Relaxed structures: CoSi2

One point defect at a time was put into CoSi2: Si vacancy; Co vacancy; Si interstitial. The perfect cell has 24 atoms. Its lattice was held, and the atoms relaxed.

A neutral Co vacancy in CoSi2 (Fm-3m), 24-atom cell, relaxed in PBEsol (VASP):
{"group": "Fm-3m", "cell": {"a": 10.626}, "sites": [["Co", "4b", 0, 0, 0.5], ["Co", "24d", 0, 0.25, 0.25], ["Si", "32f", 0.124, 0.124, 0.124], ["Si", "32f", 0.1247, 0.1247, 0.3753]]}

A neutral Si interstitial in CoSi2 (Fm-3m), 24-atom cell, relaxed in PBEsol (VASP):
{"group": "I4mm", "cell": {"a": 7.514, "c": 10.626}, "sites": [["Co", "2a", 0, 0, 0.5008], ["Co", "2a", 0, 0, 0.8168], ["Co", "4b", 0, 0.5, 0.0104], ["Co", "8c", 0.2452, 0.2452, 0.7571], ["Si", "2a", 0, 0, 0.0211], ["Si", "8d", 0, 0.246, 0.6266], ["Si", "8d", 0, 0.2461, 0.3821], ["Si", "8d", 0, 0.2662, 0.1421], ["Si", "8d", 0, 0.2827, 0.8773]]}
